Relaxed structures from a DFT study of N on O's site in TiO2 (P42/mnm)

They can include metastable forms and reference structures, such as a clean host or a free molecule. Learned potentials proposed many of the starting structures, and made any amorphous part.

A periodic cell (NO127Ti64, charge +2, atomic moments summing to 0.8 μB), relaxed in r2SCAN:
192
Lattice="-9.1927 -9.1927 0 9.1927 -9.1927 0 0 -9.1927 11.8124" pbc="T T T"
O 1.399 -12.472 0.016
O -3.181 -12.41 0
O -5.967 -10.6 0.01
O -1.384 -10.628 0
O 3.18 -10.612 0.004
O 7.784 -10.557 0.006
Ti 0.005 -9.214 0.003
Ti 4.573 -9.203 0.017
Ti 9.059 -9.175 0.008
O -3.204 -7.804 -0.001
O 1.389 -7.799 0.002
O 5.975 -7.806 0.002
O -1.4 -5.993 0.013
O 3.188 -5.994 0.004
Ti -4.524 -4.553 0.002
Ti 0 -4.589 0.029
Ti 4.56 -4.572 0.004
O -3.178 -3.189 0.007
O 1.378 -3.163 0.004
N 1.099 -16.522 0.351
O 0.843 -15.349 0.956
O -8.262 -10.01 1.437
O -0.955 -17.491 1.521
Ti -2.343 -16.052 1.468
Ti 2.668 -16.048 1.522
O -3.719 -14.686 1.481
O -0.816 -12.985 1.473
O -5.507 -12.876 1.485
O 3.713 -12.886 1.472
Ti -6.908 -11.455 1.473
Ti -2.285 -11.509 1.467
Ti 2.289 -11.524 1.482
Ti 6.912 -11.459 1.527
O -3.663 -10.121 1.477
O 0.897 -10.116 1.479
O 5.489 -10.094 1.485
O -5.451 -8.347 1.468
O -0.907 -8.313 1.478
O 3.681 -8.302 1.48
Ti -2.285 -6.906 1.486
Ti 2.289 -6.901 1.458
O -3.717 -5.517 1.499
O 0.903 -5.488 1.48
O -0.906 -3.684 1.48
Ti 0.08 -18.306 2.95
O -1.383 -15.176 2.94
O 1.395 -12.47 2.944
O -7.809 -12.364 2.946
O 1.392 -7.797 2.946
O 3.195 -5.997 2.944
Ti 0.002 -4.589 2.946
O -3.22 -16.973 2.963
O 1.464 -16.975 2.972
O 3.164 -15.08 3.041
Ti -4.609 -13.78 2.96
Ti 4.634 -13.728 2.976
O -3.175 -12.411 2.95
O 6.006 -12.369 2.96
O -5.987 -10.581 2.958
O -1.384 -10.629 2.954
O 3.178 -10.607 2.955
O 7.816 -10.59 2.959
Ti -4.578 -9.221 2.99
Ti 0.002 -9.209 2.953
Ti 4.584 -9.19 2.955
O -3.199 -7.806 2.954
O -1.4 -5.996 2.951
Ti -0.137 -13.683 3.135
O 0.902 -19.272 4.44
O -0.885 -17.466 4.43
O 3.707 -17.477 4.425
Ti -2.303 -16.098 4.431
O -3.691 -14.68 4.432
O 0.852 -14.685 4.44
O 5.496 -14.681 4.434
O -5.498 -12.883 4.43
O 8.288 -12.883 4.422
Ti -6.906 -11.484 4.434
Ti 2.297 -11.499 4.439
Ti 6.924 -11.451 4.447
Ti -2.367 -11.447 4.426
O -3.704 -10.094 4.444
O 0.891 -10.11 4.431
O 5.494 -10.091 4.428
O -0.904 -8.303 4.426
O 3.686 -8.299 4.431
Ti -2.305 -6.898 4.43
Ti 2.305 -6.888 4.388
O 0.901 -5.491 4.414
Ti 2.247 -16.072 4.458
O -0.928 -12.868 4.498
O 3.716 -12.86 4.45
O -1.402 -19.768 5.917
O 3.197 -19.775 5.908
Ti -0.004 -18.379 5.915
Ti 4.554 -18.346 5.939
O -3.198 -16.989 5.905
O 1.39 -16.971 5.93
O 5.987 -16.987 5.907
O -5.997 -15.189 5.895
O -1.398 -15.188 5.923
O 3.191 -15.178 5.931
Ti -4.593 -13.791 5.907
Ti 4.597 -13.789 5.919
O -7.795 -12.39 5.902
O -3.196 -12.376 5.915
O 1.392 -12.403 5.918
O 5.999 -12.381 5.908
O -1.406 -10.584 5.9
O 3.186 -10.591 5.908
Ti -0.015 -9.202 5.906
Ti 4.601 -9.208 5.894
O 1.392 -7.799 5.883
O -1.4 -5.997 5.899
Ti -0.014 -4.584 5.868
Ti 0.026 -13.83 6.024
Ti -6.923 -16.119 7.301
O -8.291 -14.7 7.349
O -0.902 -22.082 7.359
Ti -2.317 -20.693 7.386
Ti 2.294 -20.683 7.383
O -3.71 -19.278 7.394
O 0.902 -19.281 7.385
O -5.506 -17.48 7.37
O -0.908 -17.491 7.398
O 3.684 -17.49 7.402
Ti -2.298 -16.09 7.39
Ti 2.318 -16.088 7.404
Ti 6.891 -16.08 7.381
O -3.691 -14.68 7.385
O 0.907 -14.685 7.432
O 5.49 -14.68 7.392
O -5.488 -12.884 7.384
O -0.905 -12.885 7.403
O 3.685 -12.88 7.394
Ti -2.286 -11.454 7.365
Ti 2.286 -11.492 7.391
O -3.697 -10.085 7.388
O 0.9 -10.077 7.388
O -0.891 -8.283 7.387
Ti 0.014 -23.018 8.783
O 1.394 -21.591 8.849
Ti -4.631 -18.348 8.837
O 5.973 -16.988 8.848
O -5.969 -15.172 8.826
O -3.204 -21.581 8.863
O -1.4 -19.796 8.864
O 3.196 -19.796 8.873
Ti 0 -18.393 8.867
Ti 4.599 -18.406 8.887
O -7.774 -16.958 8.859
O -3.22 -16.976 8.872
O 1.393 -16.988 8.872
O -1.392 -15.19 8.869
O 3.191 -15.186 8.873
O 7.779 -15.184 8.853
Ti -0.014 -13.764 8.92
Ti 4.578 -13.779 8.868
Ti -4.542 -13.735 8.852
O -3.187 -12.364 8.861
O 1.372 -12.355 8.888
O -1.373 -10.583 8.877
O 3.19 -10.573 8.861
Ti 0.014 -9.167 8.868
Ti -6.798 -15.987 10.205
O 0.911 -23.878 10.272
O -0.911 -22.095 10.29
O 3.706 -22.087 10.336
Ti -2.322 -20.662 10.322
Ti 2.292 -20.711 10.336
O -3.694 -19.284 10.315
O 0.897 -19.307 10.343
O 5.495 -19.291 10.348
O -0.906 -17.498 10.345
O 3.687 -17.494 10.344
O 8.268 -17.465 10.318
Ti -2.286 -16.086 10.34
Ti 2.292 -16.096 10.339
Ti 6.834 -16.074 10.327
O -3.67 -14.667 10.326
O 5.46 -14.686 10.335
O 3.683 -12.869 10.342
Ti -2.304 -11.477 10.327
Ti 2.287 -11.442 10.349
O -5.544 -17.495 10.37
O 0.896 -14.675 10.354
O -0.914 -12.88 10.361
O 0.944 -9.974 10.402
Ti -0.084 -22.942 11.686
O -1.478 -24.351 11.784
Ti -4.53 -18.429 11.79
O -5.923 -15.201 11.773

A periodic cell (NO127Ti64, charge +5), relaxed in r2SCAN:
192
Lattice="-9.1927 -9.1927 0 9.1927 -9.1927 0 0 -9.1927 11.8124" pbc="T T T"
O -1.458 -15.109 0.018
Ti -4.631 -13.762 0.035
Ti 4.648 -13.737 0.021
O -3.192 -12.408 0.001
O -5.981 -10.602 0.002
O -1.406 -10.604 0.007
O 3.184 -10.6 0.003
Ti -4.548 -9.258 0.045
O -3.213 -7.816 0.011
O -3.19 -3.215 0.007
O 1.377 -3.175 0.005
O 3.126 -15.18 0.077
Ti -0.08 -13.748 0.116
Ti -0.079 -0.229 0.086
O -0.791 -17.428 1.421
O -5.559 -8.281 1.449
Ti 2.299 -6.89 1.44
Ti -2.295 -16.098 1.477
O 0.886 -14.76 1.458
O -3.721 -14.711 1.471
O -5.494 -12.886 1.488
O -0.887 -12.884 1.508
O 3.699 -12.892 1.49
Ti -6.866 -11.513 1.489
Ti -2.33 -11.486 1.465
Ti 2.294 -11.497 1.48
O -3.708 -10.097 1.505
O 0.885 -10.116 1.464
O 5.492 -10.111 1.472
O -8.244 -10.038 1.46
O -0.903 -8.296 1.47
O 3.717 -8.278 1.462
Ti -2.31 -6.897 1.478
O -3.72 -5.494 1.489
O 0.884 -5.493 1.465
O -0.917 -3.673 1.466
Ti 6.885 -11.487 1.559
Ti 2.42 -15.961 1.72
O -3.174 -17.007 2.941
O -7.807 -12.375 2.943
O -3.192 -12.4 2.95
O -1.404 -10.593 2.94
O 3.19 -10.593 2.943
O 7.798 -10.555 2.94
Ti -0.003 -9.216 2.907
Ti 4.602 -9.203 2.937
O 1.394 -7.803 2.925
O -1.412 -5.99 2.946
O 3.186 -5.988 2.94
Ti -0.018 -4.58 2.917
Ti 0.011 -18.311 3.008
O 1.425 -16.958 2.985
O -1.4 -15.192 2.956
Ti -4.581 -13.815 2.973
Ti 0.023 -13.827 3.03
Ti 4.636 -13.704 2.968
O 1.405 -12.418 2.958
O 6.004 -12.365 2.974
O -6.003 -10.582 2.954
Ti -4.638 -9.162 2.995
O -3.225 -7.787 2.952
O 3.228 -15.145 3.061
Ti 2.27 -6.906 4.331
O 0.898 -19.263 4.428
O -0.89 -17.472 4.443
Ti -2.304 -16.083 4.439
O -3.7 -14.69 4.434
O 5.507 -14.677 4.433
O -5.489 -12.883 4.422
O -0.9 -12.894 4.43
O 3.71 -12.879 4.447
O 8.281 -12.873 4.417
Ti -6.902 -11.491 4.434
Ti -2.298 -11.476 4.381
Ti 2.289 -11.493 4.433
O -3.707 -10.091 4.423
O 0.895 -10.082 4.425
O 5.485 -10.078 4.441
O -0.903 -8.288 4.403
O 3.681 -8.279 4.408
Ti -2.309 -6.881 4.424
O 0.889 -5.495 4.399
O 3.684 -17.483 4.459
O 0.898 -14.704 4.466
Ti 6.91 -11.431 4.486
Ti 2.271 -16.121 4.582
Ti -0.022 -9.133 5.826
Ti -0.003 -4.609 5.829
O -1.406 -19.77 5.929
O 3.188 -19.782 5.919
Ti -0.007 -18.402 5.947
Ti 4.6 -18.401 5.934
O -3.222 -16.979 5.911
O -6.004 -15.162 5.874
O -1.405 -15.188 5.912
O 3.196 -15.184 5.939
Ti -0.02 -13.781 5.947
Ti 4.637 -13.815 5.892
Ti -4.567 -13.74 5.901
O -7.801 -12.395 5.899
O -3.184 -12.371 5.903
O 1.394 -12.388 5.916
O 5.996 -12.38 5.906
O -1.388 -10.573 5.897
O 3.191 -10.586 5.906
Ti 4.537 -9.14 5.881
O -3.191 -7.809 5.908
O 1.389 -7.77 5.884
O -1.399 -6.008 5.907
O 1.396 -16.999 5.966
Ti -6.888 -15.985 7.223
O -0.922 -22.067 7.345
Ti -2.278 -11.458 7.308
Ti -2.352 -20.672 7.406
Ti 2.285 -20.684 7.386
O -3.717 -19.284 7.364
O 0.883 -19.303 7.396
O -5.56 -17.481 7.415
O -0.904 -17.484 7.393
O 3.717 -17.474 7.407
Ti -2.314 -16.081 7.391
Ti 6.897 -16.128 7.387
O -8.314 -14.684 7.363
O -3.691 -14.666 7.369
O 0.889 -14.685 7.405
O 5.481 -14.706 7.397
O -5.478 -12.865 7.371
O -0.907 -12.865 7.395
O 3.706 -12.888 7.382
Ti 2.344 -11.538 7.375
O -3.687 -10.102 7.396
O 0.947 -10.065 7.365
O -0.863 -8.305 7.409
Ti 2.31 -16.075 7.459
Ti -0.105 -22.919 8.747
O -5.971 -15.109 8.732
Ti 0.024 -9.383 8.742
Ti -4.571 -18.44 8.813
O 7.751 -15.145 8.839
Ti 4.576 -13.766 8.836
Ti -4.549 -13.707 8.83
O -3.17 -12.392 8.844
O -3.196 -21.597 8.868
O 1.403 -21.647 8.873
O -1.41 -19.795 8.859
O 3.184 -19.79 8.86
Ti -0.017 -18.389 8.871
Ti 4.58 -18.403 8.877
O -3.221 -17.001 8.854
O 1.399 -16.995 8.877
O 6.07 -17.034 8.912
O -1.438 -15.17 8.881
O 3.191 -15.173 8.883
Ti -0.01 -13.787 8.875
O 1.375 -12.361 8.865
O -1.401 -10.554 8.901
O 3.2 -10.595 8.866
O -7.911 -16.86 9.025
O 0.771 -24.229 10.273
O -0.846 -22.108 10.337
O 3.707 -22.086 10.335
Ti -2.277 -20.694 10.345
Ti 2.272 -20.717 10.337
O -3.694 -19.3 10.339
O 0.883 -19.303 10.337
O 5.475 -19.33 10.341
O -0.916 -17.494 10.339
O 3.714 -17.474 10.344
N -8.419 -16.436 10.289
Ti -2.316 -16.106 10.339
Ti -6.356 -15.946 10.281
Ti 6.783 -15.949 10.34
O -3.838 -14.783 10.342
O 0.887 -14.685 10.34
O 5.458 -14.681 10.341
O -0.916 -12.867 10.342
O 3.687 -12.883 10.339
Ti -2.36 -11.545 10.315
Ti 2.309 -11.502 10.345
O -5.503 -17.514 10.355
O 8.726 -17.085 10.421
Ti 2.288 -16.095 10.35
O 0.909 -10.013 10.37
O 1.409 -21.654 11.795
O 7.751 -19.762 11.801
Ti -0.008 -18.392 11.798
Ti 4.583 -18.405 11.809
O 1.397 -16.996 11.81
O 6.089 -17.042 11.769
O -1.44 -15.171 11.799
O 3.184 -15.174 11.809
Ti -0.012 -13.789 11.803

A periodic cell (NO127Ti64, charge +4, atomic moments summing to 0.8 μB), relaxed in r2SCAN:
192
Lattice="-9.1927 -9.1927 0 9.1927 -9.1927 0 0 -9.1927 11.8124" pbc="T T T"
O 3.1 -15.263 0.025
O 1.401 -12.442 0.014
O 7.754 -10.598 0.005
Ti -0.003 -9.198 0.017
Ti 4.587 -9.216 0.009
O -3.203 -7.807 0.002
O 1.404 -7.806 0.001
O 6.073 -7.839 0.036
O -1.411 -5.99 0.002
O 3.191 -5.981 0.004
Ti -4.564 -4.577 0.01
Ti 0.01 -4.594 0.009
O -3.202 -3.223 -0.001
O 1.382 -3.166 0.001
N 0.583 -16.343 0.862
O -0.49 -17.041 1.303
O 0.704 -15.082 1.346
O -8.276 -9.991 1.428
Ti -2.427 -15.936 1.461
O -3.748 -14.672 1.471
O -5.502 -12.871 1.477
O -0.849 -12.908 1.477
O 3.711 -12.904 1.48
Ti -6.87 -11.483 1.468
Ti -2.293 -11.486 1.467
Ti 2.296 -11.522 1.488
Ti 6.871 -11.518 1.537
O -3.685 -10.111 1.477
O 0.896 -10.115 1.474
O 5.48 -10.13 1.472
O -5.48 -8.334 1.475
O -0.899 -8.303 1.476
O 3.716 -8.284 1.472
Ti -2.282 -6.899 1.486
Ti 2.293 -6.902 1.455
O -3.73 -5.528 1.484
O 0.9 -5.492 1.472
O -0.908 -3.688 1.471
Ti 2.603 -16.093 1.641
O -3.12 -17.032 2.898
O 1.41 -12.468 2.929
O -7.803 -12.361 2.944
O -3.189 -12.413 2.948
O 7.822 -10.529 2.9
Ti 0.001 -9.208 2.942
Ti 4.592 -9.2 2.941
O 1.405 -7.804 2.94
O -1.404 -5.989 2.949
O 3.195 -5.981 2.933
Ti 0.013 -4.59 2.938
O 1.517 -17.028 3.03
O -1.447 -15.144 2.963
O 3.21 -15.128 3.031
Ti -4.625 -13.767 2.981
Ti 4.669 -13.747 2.97
O 6.023 -12.381 2.976
O -5.996 -10.58 2.96
O -1.401 -10.609 2.955
O 3.189 -10.604 2.951
Ti -4.551 -9.24 3.001
O -3.196 -7.809 2.954
Ti 0.17 -18.451 3.088
Ti -0.116 -13.729 3.074
O -0.842 -17.481 4.403
O 3.731 -17.478 4.447
Ti -2.283 -16.133 4.425
O -3.71 -14.712 4.418
O 0.875 -14.704 4.427
O 5.505 -14.683 4.434
O -5.484 -12.891 4.439
O 3.716 -12.879 4.431
O 8.306 -12.858 4.415
Ti -6.849 -11.542 4.442
Ti -2.35 -11.489 4.416
Ti 2.302 -11.516 4.428
O -3.695 -10.113 4.449
O 0.893 -10.119 4.418
O 5.512 -10.091 4.416
O -0.893 -8.303 4.424
O 3.72 -8.282 4.408
Ti -2.293 -6.905 4.433
Ti 2.316 -6.883 4.364
O 0.904 -5.49 4.412
O 0.925 -19.3 4.479
Ti 2.269 -16.086 4.533
O -0.905 -12.883 4.459
Ti 6.952 -11.435 4.472
O -1.391 -19.754 5.919
Ti 4.565 -18.357 5.94
O -3.183 -17.003 5.901
O 1.403 -16.984 5.947
O -5.998 -15.193 5.891
O -1.395 -15.2 5.904
O 3.207 -15.178 5.944
Ti -4.554 -13.833 5.926
Ti 4.598 -13.767 5.897
O -7.782 -12.395 5.906
O -3.184 -12.398 5.913
O 1.402 -12.406 5.908
O 6.015 -12.369 5.887
O -5.987 -10.594 5.91
O -1.391 -10.59 5.892
O 3.193 -10.594 5.887
Ti 0.009 -9.222 5.866
Ti 4.609 -9.219 5.88
O -3.187 -7.801 5.912
O 1.4 -7.808 5.859
O -1.394 -5.992 5.898
Ti -0.009 -4.59 5.866
Ti -0.017 -18.351 6.003
Ti 0.027 -13.832 5.986
Ti -6.927 -16.142 7.268
Ti -2.258 -11.441 7.344
O -0.896 -22.081 7.37
Ti -2.311 -20.697 7.403
Ti 2.303 -20.686 7.387
O -3.711 -19.281 7.386
O 0.901 -19.282 7.393
O -5.508 -17.482 7.358
O -0.896 -17.476 7.41
O 3.701 -17.488 7.405
Ti -2.306 -16.08 7.389
Ti 2.329 -16.082 7.445
Ti 6.89 -16.078 7.376
O -8.292 -14.702 7.35
O -3.69 -14.692 7.391
O 0.902 -14.698 7.412
O 5.512 -14.682 7.38
O -5.477 -12.889 7.377
O -0.895 -12.889 7.389
O 3.707 -12.881 7.383
Ti 2.297 -11.494 7.381
O -3.683 -10.096 7.392
O 0.906 -10.075 7.386
O -0.881 -8.283 7.37
Ti 0.027 -23.02 8.781
Ti -4.628 -18.348 8.822
O -5.973 -15.151 8.787
Ti 4.626 -13.81 8.832
O -3.189 -12.389 8.845
Ti -0.004 -9.125 8.805
O -3.198 -21.58 8.859
O 1.411 -21.604 8.854
O -1.409 -19.773 8.854
O 3.205 -19.795 8.875
Ti 0.005 -18.393 8.913
Ti 4.619 -18.397 8.881
O -3.216 -16.983 8.859
O 1.409 -16.994 8.88
O 6.015 -17 8.861
O -7.772 -16.949 8.864
O -1.409 -15.183 8.866
O 3.202 -15.18 8.874
O 7.801 -15.191 8.858
Ti -0.009 -13.777 8.899
Ti -4.569 -13.717 8.857
O 1.393 -12.377 8.865
O -1.388 -10.578 8.881
O 3.196 -10.582 8.855
Ti -6.782 -15.931 10.159
O 0.883 -23.9 10.341
O 3.684 -22.113 10.342
O -0.901 -22.043 10.269
Ti 2.299 -20.686 10.333
Ti -2.334 -20.635 10.326
O -3.708 -19.274 10.314
O 0.893 -19.309 10.347
O 5.501 -19.305 10.345
O -0.9 -17.491 10.346
O 3.723 -17.477 10.349
Ti -2.305 -16.075 10.342
Ti 6.899 -16.09 10.338
O -3.727 -14.708 10.337
O 0.9 -14.684 10.343
O 5.465 -14.704 10.333
O -0.91 -12.879 10.347
O 3.7 -12.879 10.321
Ti -2.338 -11.531 10.284
Ti 2.338 -11.506 10.323
O 0.953 -10.045 10.343
O -5.553 -17.473 10.364
O 8.368 -17.453 10.379
Ti 2.305 -16.095 10.355
Ti -0.106 -22.859 11.682
Ti -0.083 -9.448 11.711
O -1.502 -24.265 11.769
O -3.188 -21.594 11.802
O -5.976 -19.791 11.811
O -1.399 -19.795 11.808
O 3.195 -19.8 11.811
Ti -4.556 -18.399 11.777
Ti 4.561 -13.746 11.77

A periodic cell (NO127Ti64, charge +5), relaxed in r2SCAN:
192
Lattice="-9.1927 -9.1927 0 9.1927 -9.1927 0 0 -9.1927 11.8124" pbc="T T T"
O 3.077 -15.263 0.032
O 1.4 -12.441 0.013
O 7.749 -10.604 0
Ti -0.003 -9.194 0.02
Ti 4.589 -9.214 0.008
O 1.407 -7.803 0
O 6.095 -7.835 0.039
O -1.414 -5.985 0.003
O 3.191 -5.972 0.003
Ti -4.554 -4.563 0.009
Ti 0.014 -4.591 0.008
O -3.2 -3.223 0.001
O 1.376 -3.15 0.002
N 0.623 -16.317 1.11
O -0.481 -16.935 1.194
O 0.669 -15.075 1.399
O -8.286 -9.937 1.419
Ti -2.465 -15.901 1.465
O -3.768 -14.655 1.469
O -5.505 -12.857 1.475
O -0.847 -12.9 1.474
O 3.711 -12.903 1.482
Ti -6.859 -11.478 1.464
Ti -2.287 -11.486 1.468
Ti 2.298 -11.52 1.483
Ti 6.873 -11.519 1.532
O -3.682 -10.119 1.475
O 0.898 -10.113 1.473
O 5.49 -10.125 1.472
O -5.439 -8.348 1.476
O -0.898 -8.301 1.475
O 3.724 -8.277 1.468
Ti -2.278 -6.897 1.485
Ti 2.294 -6.899 1.454
O -3.748 -5.543 1.482
O 0.904 -5.485 1.47
O -0.908 -3.686 1.469
Ti 2.709 -16.104 1.649
O -3.114 -17.021 2.892
O 1.406 -12.458 2.931
O -7.811 -12.342 2.94
O 3.193 -10.6 2.947
O 7.839 -10.537 2.903
Ti 0.004 -9.206 2.938
Ti 4.593 -9.196 2.936
O 1.41 -7.802 2.935
O -1.406 -5.984 2.943
O 3.198 -5.974 2.929
Ti 0.016 -4.586 2.933
O 1.519 -17.026 2.987
O -1.434 -15.143 2.95
O 3.231 -15.126 3.05
Ti -4.629 -13.756 2.988
Ti 4.679 -13.737 2.971
O -3.187 -12.41 2.95
O 6.029 -12.378 2.973
O -5.996 -10.575 2.961
O -1.399 -10.608 2.957
Ti -4.532 -9.253 3.013
O -3.192 -7.813 2.956
Ti 0.175 -18.523 3.135
Ti -0.131 -13.675 3.095
O -0.821 -17.488 4.384
O 3.716 -17.481 4.438
Ti -2.271 -16.126 4.422
O -3.7 -14.708 4.412
O 0.869 -14.697 4.407
O 5.512 -14.676 4.435
O -5.479 -12.892 4.443
O 3.72 -12.874 4.428
O 8.306 -12.857 4.414
Ti -6.834 -11.557 4.446
Ti -2.354 -11.479 4.422
Ti 2.312 -11.505 4.429
O 0.896 -10.115 4.415
O 5.518 -10.089 4.408
O -0.888 -8.299 4.42
O 3.727 -8.278 4.405
Ti -2.291 -6.901 4.43
Ti 2.321 -6.882 4.356
O 0.907 -5.485 4.405
O 0.941 -19.316 4.516
Ti 2.258 -16.075 4.542
O -0.915 -12.867 4.486
Ti 6.945 -11.442 4.484
O -3.695 -10.11 4.46
O -1.392 -19.748 5.918
Ti 4.554 -18.344 5.945
O -3.17 -17.004 5.892
O 1.397 -16.977 5.945
O -5.992 -15.191 5.885
O -1.384 -15.204 5.9
O 3.199 -15.175 5.931
Ti -4.538 -13.835 5.933
Ti 4.598 -13.764 5.892
O -7.775 -12.401 5.908
O -3.185 -12.393 5.915
O 1.408 -12.406 5.904
O 6.017 -12.369 5.888
O -5.985 -10.595 5.911
O -1.392 -10.582 5.893
O 3.198 -10.59 5.885
Ti 0.013 -9.218 5.854
Ti 4.622 -9.217 5.872
O -3.191 -7.796 5.909
O 1.406 -7.805 5.852
O -1.392 -5.992 5.898
Ti -0.009 -4.588 5.854
Ti -0.026 -18.34 6.028
Ti 0.035 -13.831 5.999
Ti -6.915 -16.138 7.253
O -8.287 -14.707 7.341
Ti -2.255 -11.431 7.343
O -0.89 -22.083 7.372
Ti -2.303 -20.694 7.41
Ti 2.305 -20.687 7.387
O -3.708 -19.278 7.384
O 0.902 -19.28 7.393
O -5.502 -17.477 7.35
O -0.895 -17.47 7.422
O 3.701 -17.481 7.409
Ti -2.307 -16.077 7.391
Ti 6.889 -16.077 7.37
O -3.685 -14.691 7.392
O 0.904 -14.698 7.415
O 5.511 -14.686 7.375
O -5.471 -12.888 7.375
O -0.891 -12.886 7.387
O 3.711 -12.881 7.379
Ti 2.299 -11.492 7.377
O -3.685 -10.09 7.39
O 0.908 -10.069 7.384
O -0.879 -8.277 7.363
Ti 2.327 -16.081 7.454
Ti 0.042 -23.035 8.758
Ti -4.632 -18.34 8.809
O -5.972 -15.142 8.776
Ti 4.633 -13.813 8.821
O -3.186 -12.388 8.841
Ti 0 -9.11 8.785
O -3.197 -21.579 8.856
O 1.419 -21.613 8.855
O -1.409 -19.767 8.851
O 3.206 -19.793 8.876
Ti 0.01 -18.393 8.927
Ti 4.621 -18.402 8.884
O -3.215 -16.98 8.857
O 1.413 -16.991 8.88
O 6.027 -17.003 8.868
O -7.765 -16.944 8.861
O -1.408 -15.18 8.866
O 3.204 -15.177 8.873
O 7.807 -15.192 8.857
Ti -0.01 -13.773 8.904
Ti -4.569 -13.709 8.858
O 1.4 -12.382 8.858
O -1.392 -10.567 8.881
O 3.199 -10.58 8.852
Ti -6.77 -15.932 10.142
O -0.899 -22.024 10.24
O 3.685 -22.114 10.344
Ti 2.298 -20.687 10.333
Ti -2.341 -20.626 10.324
O -3.707 -19.274 10.301
O 0.896 -19.31 10.35
O 5.502 -19.305 10.346
O -0.896 -17.488 10.347
Ti -2.307 -16.069 10.34
Ti 6.899 -16.086 10.332
O -3.734 -14.71 10.339
O 0.902 -14.68 10.345
O 5.468 -14.704 10.334
O -0.909 -12.874 10.345
O 3.702 -12.878 10.313
Ti -2.334 -11.527 10.275
Ti 2.346 -11.513 10.313
O 0.954 -10.071 10.308
O 0.87 -23.913 10.367
O -5.549 -17.465 10.366
O 3.731 -17.471 10.351
O 8.407 -17.44 10.399
Ti 2.31 -16.092 10.36
Ti -0.138 -22.825 11.642
Ti -0.064 -9.492 11.673
O -1.505 -24.235 11.769
O -3.185 -21.594 11.797
O -5.978 -19.781 11.805
O -1.399 -19.794 11.804
O 3.199 -19.799 11.811
Ti -4.533 -18.414 11.766
O -3.196 -17.007 11.811
Ti 4.553 -13.735 11.759
